Er4RhNi6P6 (Im-3m)

The starting structure is that of Mg4Rh7As6 (Im-3m), with Mg replaced by Er, the Rh on one of its sites replaced by Ni, and As replaced by P.

Method
VASP relaxed the atoms and the lattice in PBE, with PBE PAW potentials (P, Ni_pv, Rh_pv, Er_3), a 520 eV cutoff, Gaussian smearing of 0.1 eV and 5×5×5 k-points along the computed cell's own vectors. The spins are collinear and spin–orbit coupling is left out, so no moment has an orbital part. An atom's moment is the part within a sphere round it, so the atoms' moments needn't add up to the cell's.

Computing times, on virtual CPUs of a shared server
Method | k-points | Work | Runs | Total CPU time
PBE (VASP) | 5×5×5 | 1 cell of 17 atoms, relaxed | 4 | 76 min
A total includes any relaxation, mostly from another method's geometry, and further runs for band edges, spin states, other properties or references, whose cells and meshes can differ.

The 4f electrons of Er are frozen in the core, as in Er³⁺, so no computed moment includes theirs. By Hund's rules the free ion has 9 μB, from spin and orbit together, and a crystal's field can lower that. The PBE formation energy is against the pure elements, each relaxed by the same method, and has no fitted corrections. In a test on known compounds, such values lay typically 0.05 eV per atom from measured enthalpies, and over 0.18 in one case of ten. It doesn't show whether the crystal is stable against other compounds.

Structure
The crystal is cubic (Im-3m). Its 17-atom cell in extended XYZ format, in Å:
17
Lattice="-3.9489 3.9489 3.9489 3.9489 -3.9489 3.9489 3.9489 3.9489 -3.9489" pbc="T T T"
P 0 0 5.329
P 0 0 2.569
P 5.329 0 0
P 2.569 0 0
P 0 5.329 0
P 0 2.569 0
Ni 3.949 1.974 0
Ni 0 3.949 1.974
Ni 1.974 3.949 0
Ni 1.974 0 3.949
Ni 0 1.974 3.949
Ni 3.949 0 1.974
Rh 0 0 0
Er 1.974 1.974 -1.974
Er -1.974 1.974 1.974
Er 1.974 -1.974 1.974
Er 1.974 1.974 1.974

Spin moments in μB, without the 4f electrons of Er, in the same order of atoms:
PBE: 0.00 0.00 0.00 0.00 0.00 0.00 0.00 0.00 0.00 0.00 0.00 0.00 0.00 0.00 0.00 0.00 0.00

Results
Property | Method and value
Net spin moment of the 17-atom cell, without the 4f electrons of Er | PBE gives 0.00 μB
Formation energy | PBE gives −0.960 eV/atom
Volume | PBE gives 14.49 Å³ per atom

In PBE the state given has no atom with a moment of 0.1 μB or more, and no gap or one of under 0.1 eV. Its spins started with sizes of 1.5 μB on Ni. The crystal was first relaxed from a start with parallel spins, and two other patterns of signs were then tried at that geometry. Both ended with much the same moments as the first. An order that wasn't tried may lie lower. The relaxation kept the symmetry of the atoms and their starting spins. Any distortions of under 0.02 Å were then averaged out.